Relaxed structures: Sn5Ge3Si2

In Sn5Ge3Si2, one Sn atom in 15 (next to 4 Sn) was replaced by Al, In or Sb. All runs used one cell of 30 atoms, in which the atoms and the lattice relaxed.

Sn5Ge3Si2 (Cm), relaxed in r2SCAN (our DFT code):
{"group": "Cm", "cell": {"a": 7.433, "b": 4.294, "c": 17.84, "beta": 98.0}, "sites": [["Ge", "2a", 0.2469, 0, 0.7408], ["Ge", "2a", 0.3003, 0.5, 0.4008], ["Ge", "2a", 0.3466, 0.5, 0.5398], ["Si", "2a", 0.0549, 0, 0.1649], ["Si", "2a", 0.4007, 0, 0.2016], ["Sn", "2a", 0.0059, 0, 0.0178], ["Sn", "2a", 0.0974, 0.5, 0.7921], ["Sn", "2a", 0.1505, 0.5, 0.9519], ["Sn", "2a", 0.197, 0, 0.5908], ["Sn", "2a", 0.4498, 0, 0.3496]]}

Sn5Ge3Si2 (Cm), relaxed in PBEsol (our DFT code):
{"group": "Cm", "cell": {"a": 7.402, "b": 4.279, "c": 17.809, "beta": 97.99}, "sites": [["Ge", "2a", 0.2468, 0, 0.7407], ["Ge", "2a", 0.3003, 0.5, 0.4004], ["Ge", "2a", 0.3466, 0.5, 0.5396], ["Si", "2a", 0.0549, 0, 0.1657], ["Si", "2a", 0.4004, 0, 0.2011], ["Sn", "2a", 0.0064, 0, 0.0187], ["Sn", "2a", 0.0976, 0.5, 0.7923], ["Sn", "2a", 0.1504, 0.5, 0.9517], ["Sn", "2a", 0.1972, 0, 0.5908], ["Sn", "2a", 0.4496, 0, 0.349]]}

Sn5Ge3Si2 (Cm), relaxed in LDA (CP2K):
{"group": "Cm", "cell": {"a": 7.302, "b": 4.218, "c": 17.489, "beta": 98.0}, "sites": [["Ge", "2a", 0.2471, 0, 0.7415], ["Ge", "2a", 0.3002, 0.5, 0.4006], ["Ge", "2a", 0.3468, 0.5, 0.5404], ["Si", "2a", 0.0546, 0, 0.1642], ["Si", "2a", 0.4004, 0, 0.201], ["Sn", "2a", 0.0056, 0, 0.0165], ["Sn", "2a", 0.0976, 0.5, 0.7929], ["Sn", "2a", 0.1507, 0.5, 0.9523], ["Sn", "2a", 0.1972, 0, 0.5913], ["Sn", "2a", 0.4498, 0, 0.3494]]}

Al substituting for Sn (next to 4 Sn) in Sn5Ge3Si2 (Cm), 1 in 15, relaxed in r2SCAN (our DFT code):
30
Lattice="6.3827 -3.6851 0 0.0009 7.3716 0 -2.1277 1.2284 17.7052" pbc="T T T"
Sn 6.262 -3.615 0.298
Sn 4.256 -0.14 0.299
Sn 2.25 3.756 0.299
Si -0.001 0.001 2.896
Si 4.255 -0.001 2.896
Si 2.129 3.687 2.896
Si 2.127 -1.228 3.559
Si 0 2.457 3.559
Si 4.256 2.458 3.559
Sn 2.125 -1.227 6.173
Sn 0.003 2.459 6.173
Sn 4.256 2.455 6.173
Ge 4.255 -2.457 7.099
Ge 2.128 1.229 7.106
Ge 0 4.914 7.107
Ge 4.256 -2.457 9.548
Ge 2.128 1.23 9.555
Ge -0.001 4.914 9.555
Sn 0 0 10.483
Sn 4.254 -0.001 10.483
Sn 2.129 3.688 10.483
Ge 0.018 -0.011 13.125
Ge 4.236 -0.011 13.126
Ge 2.128 3.708 13.126
Sn 0.001 2.457 14.04
Sn 4.256 2.457 14.04
Sn 2.127 -1.228 14.121
Al 2.127 -1.228 16.786
Sn 0 2.457 16.869
Sn 4.256 2.458 16.869

Al substituting for Sn (next to 4 Sn) in Sn5Ge3Si2 (Cm), 1 in 15, relaxed in PBEsol (our DFT code):
30
Lattice="6.3584 -3.671 -0.0001 0.0013 7.3443 0 -2.1197 1.2238 17.6752" pbc="T T T"
Sn 6.228 -3.596 0.307
Sn 4.24 -0.15 0.307
Sn 2.251 3.747 0.307
Si -0.002 0.001 2.897
Si 4.239 -0.001 2.897
Si 2.122 3.673 2.897
Si 2.12 -1.224 3.546
Si 0 2.448 3.547
Si 4.24 2.449 3.547
Sn 2.116 -1.221 6.152
Sn 4.24 2.445 6.152
Sn 0.004 2.45 6.152
Ge 4.239 -2.447 7.08
Ge 2.12 1.224 7.09
Ge 0.001 4.896 7.09
Ge 4.238 -2.447 9.528
Ge 2.12 1.225 9.537
Ge 0.001 4.896 9.537
Sn -0.002 0.001 10.468
Sn 4.24 -0.001 10.468
Sn 2.122 3.672 10.468
Ge 0.014 -0.008 13.104
Ge 4.224 -0.008 13.105
Ge 2.121 3.69 13.105
Sn 0.001 2.448 14.031
Sn 4.24 2.448 14.031
Sn 2.119 -1.223 14.086
Al 2.118 -1.223 16.738
Sn 0 2.448 16.85
Sn 4.239 2.449 16.85

Al substituting for Sn (next to 4 Sn) in Sn5Ge3Si2 (Cm), 1 in 15, relaxed in LDA (CP2K):
30
Lattice="6.2746 -3.6226 -0.0001 0.0009 7.2469 0 -2.0918 1.2077 17.3702" pbc="T T T"
Sn 6.159 -3.556 0.274
Sn 4.184 -0.133 0.275
Sn 2.208 3.69 0.275
Si 0 0 2.832
Si 4.183 0 2.832
Si 2.092 3.624 2.832
Si 2.092 -1.208 3.487
Si 0 2.415 3.488
Si 4.184 2.417 3.488
Sn 2.089 -1.206 6.056
Sn 0.003 2.417 6.057
Sn 4.184 2.413 6.057
Ge 4.183 -2.415 6.962
Ge 2.092 1.208 6.969
Ge 0.001 4.831 6.969
Ge 4.182 -2.415 9.378
Ge 2.091 1.208 9.383
Ge 0 4.832 9.383
Sn -0.002 0.001 10.29
Sn 4.184 0 10.29
Sn 2.093 3.623 10.29
Ge 0.014 -0.008 12.886
Ge 4.168 -0.008 12.887
Ge 2.092 3.641 12.887
Sn 2.091 -1.207 13.846
Sn 0.001 2.416 13.789
Sn 4.184 2.416 13.789
Al 2.091 -1.207 16.458
Sn 0 2.416 16.558
Sn 4.183 2.416 16.558

In substituting for Sn (next to 4 Sn) in Sn5Ge3Si2 (Cm), 1 in 15, relaxed in r2SCAN (our DFT code):
30
Lattice="6.4003 -3.6952 0 0.0008 7.3919 0 -2.1337 1.2319 17.8013" pbc="T T T"
Sn 4.268 -0.06 0.35
Sn 2.187 3.726 0.35
Sn 6.347 -3.665 0.35
Si 0.006 -0.004 2.949
Si 4.268 0.008 2.948
Si 2.128 3.692 2.948
Si 2.136 -1.233 3.608
Si -0.002 2.462 3.613
Si 4.268 2.468 3.613
Sn 2.135 -1.232 6.221
Sn -0.001 2.463 6.228
Sn 4.267 2.466 6.228
Ge 4.264 -2.462 7.149
Ge 2.134 1.229 7.144
Ge 0.003 4.93 7.144
Ge 4.261 -2.46 9.601
Ge 2.133 1.226 9.597
Ge 0.006 4.931 9.597
Sn -0.009 0.005 10.515
Sn 4.276 0.006 10.515
Sn 2.133 3.686 10.515
Ge -0.001 0 13.161
Ge 4.268 0.001 13.162
Ge 2.133 3.695 13.162
Sn 2.133 -1.232 14.069
Sn 0 2.464 14.104
Sn 4.268 2.465 14.104
In 2.133 -1.231 16.825
Sn 0 2.463 16.949
Sn 4.268 2.465 16.949

In substituting for Sn (next to 4 Sn) in Sn5Ge3Si2 (Cm), 1 in 15, relaxed in PBEsol (our DFT code):
30
Lattice="6.3712 -3.6784 -0.0012 0.0045 7.3645 0.0006 -2.1266 1.2278 17.782" pbc="T T T"
Sn 6.303 -3.639 0.361
Sn 4.248 -0.068 0.361
Sn 2.188 3.72 0.362
Si 0.003 -0.002 2.955
Si 4.247 0.011 2.954
Si 2.119 3.681 2.955
Si 2.126 -1.228 3.595
Si -0.002 2.454 3.602
Si 4.25 2.461 3.601
Sn 2.123 -1.226 6.2
Sn -0.001 2.455 6.21
Sn 4.249 2.459 6.209
Ge 4.244 -2.45 7.134
Ge 2.125 1.225 7.132
Ge 0.006 4.912 7.132
Ge 4.239 -2.447 9.584
Ge 2.124 1.221 9.582
Ge 0.009 4.914 9.583
Sn -0.01 0.006 10.507
Sn 4.26 0.009 10.507
Sn 2.127 3.671 10.507
Ge -0.004 0.002 13.148
Ge 4.254 0.006 13.148
Ge 2.126 3.678 13.148
Sn 2.126 -1.227 14.045
Sn 0.003 2.454 14.101
Sn 4.252 2.457 14.1
In 2.115 -1.221 16.787
Sn -0.006 2.458 16.936
Sn 4.244 2.463 16.936

In substituting for Sn (next to 4 Sn) in Sn5Ge3Si2 (Cm), 1 in 15, relaxed in LDA (CP2K):
30
Lattice="6.2916 -3.6324 0 0.0011 7.2668 0 -2.0975 1.211 17.4644" pbc="T T T"
Sn 6.243 -3.604 0.327
Sn 4.196 -0.054 0.326
Sn 2.146 3.659 0.326
Si 0.006 -0.004 2.885
Si 4.195 0.009 2.885
Si 2.091 3.629 2.885
Si 2.101 -1.213 3.534
Si -0.003 2.42 3.54
Si 4.195 2.427 3.54
Sn 2.099 -1.212 6.101
Sn -0.002 2.421 6.111
Sn 4.195 2.425 6.111
Ge 4.191 -2.42 7.012
Ge 2.097 1.208 7.005
Ge 0.004 4.847 7.005
Ge 4.187 -2.418 9.428
Ge 2.097 1.204 9.424
Ge 0.007 4.849 9.424
Sn -0.01 0.006 10.322
Sn 4.206 0.007 10.322
Sn 2.097 3.621 10.322
Ge -0.003 0.002 12.922
Ge 4.198 0.003 12.922
Ge 2.097 3.629 12.922
Sn 2.098 -1.211 13.796
Sn 0 2.422 13.851
Sn 4.195 2.423 13.851
In 2.095 -1.21 16.499
Sn -0.001 2.421 16.636
Sn 4.195 2.424 16.636

Sb substituting for Sn (next to 4 Sn) in Sn5Ge3Si2 (Cm), 1 in 15, relaxed in r2SCAN (our DFT code):
30
Lattice="6.4647 -3.7324 -0.0017 -0.0029 7.4598 0.0009 -2.1583 1.2461 17.6475" pbc="T T T"
Sn 0.029 -0.017 0.367
Sn 4.31 0.031 0.366
Sn 2.125 3.712 0.367
Si -0.016 0.009 2.975
Si 4.31 -0.019 2.974
Si 2.169 3.737 2.974
Si 2.152 -1.242 3.542
Si -0.002 2.489 3.543
Si 4.305 2.484 3.542
Sn 2.152 -1.242 6.161
Sn -0.001 2.488 6.161
Sn 4.306 2.485 6.16
Ge 4.308 -2.487 7.052
Ge 2.152 1.244 7.058
Ge -0.005 4.974 7.058
Ge 4.309 -2.488 9.516
Ge 2.151 1.245 9.519
Ge -0.006 4.974 9.52
Sn -0.001 0 10.401
Sn 4.303 -0.002 10.4
Sn 2.15 3.734 10.401
Ge -0.015 0.009 13.06
Ge 4.321 0.006 13.059
Ge 2.152 3.715 13.06
Sn 2.153 -1.243 13.909
Sn -0.002 2.488 13.961
Sn 4.306 2.486 13.96
Sb 2.152 -1.243 16.817
Sn -0.004 2.488 16.789
Sn 4.305 2.487 16.788

Sb substituting for Sn (next to 4 Sn) in Sn5Ge3Si2 (Cm), 1 in 15, relaxed in PBEsol (our DFT code):
30
Lattice="6.4392 -3.7176 -0.0004 -0.0025 7.431 0.0002 -2.1472 1.2397 17.5983" pbc="T T T"
Sn 0.036 -0.021 0.373
Sn 4.299 0.031 0.375
Sn 2.12 3.693 0.375
Si -0.013 0.007 2.973
Si 4.295 -0.019 2.975
Si 2.162 3.721 2.976
Si 2.143 -1.237 3.525
Si 0.003 2.479 3.524
Si 4.291 2.471 3.524
Sn 2.143 -1.237 6.136
Sn 0 2.479 6.134
Sn 4.29 2.474 6.134
Ge 4.292 -2.478 7.025
Ge 2.144 1.24 7.033
Ge -0.004 4.954 7.033
Ge 4.293 -2.479 9.486
Ge 2.143 1.242 9.492
Ge -0.007 4.954 9.492
Sn 0.001 0 10.375
Sn 4.284 -0.003 10.373
Sn 2.142 3.722 10.373
Ge -0.017 0.01 13.026
Ge 4.3 0.008 13.025
Ge 2.141 3.704 13.025
Sn 2.142 -1.237 13.884
Sn -0.006 2.48 13.925
Sn 4.286 2.478 13.924
Sn 0.005 2.474 16.74
Sn 4.297 2.472 16.74
Sb 2.15 -1.242 16.776

Sb substituting for Sn (next to 4 Sn) in Sn5Ge3Si2 (Cm), 1 in 15, relaxed in LDA (CP2K):
30
Lattice="6.3409 -3.6609 -0.0014 0.0009 7.3233 0.0007 -2.1165 1.222 17.3183" pbc="T T T"
Sn 0.037 -0.022 0.342
Sn 4.229 0.042 0.342
Sn 2.079 3.64 0.342
Si -0.013 0.008 2.907
Si 4.227 -0.014 2.907
Si 2.126 3.669 2.908
Si 2.11 -1.218 3.474
Si 0.002 2.444 3.475
Si 4.227 2.438 3.474
Sn 2.11 -1.218 6.047
Sn 0 2.443 6.047
Sn 4.226 2.441 6.047
Ge 4.226 -2.44 6.918
Ge 2.112 1.222 6.924
Ge -0.001 4.883 6.925
Ge 4.226 -2.44 9.345
Ge 2.112 1.223 9.349
Ge -0.002 4.883 9.35
Sn 0 0 10.215
Sn 4.224 0 10.213
Sn 2.113 3.665 10.214
Ge -0.018 0.01 12.825
Ge 4.241 0.01 12.824
Ge 2.112 3.645 12.824
Sn 2.112 -1.219 13.649
Sn -0.001 2.442 13.714
Sn 4.226 2.442 13.713
Sb 2.111 -1.219 16.501
Sn -0.002 2.442 16.477
Sn 4.226 2.443 16.477
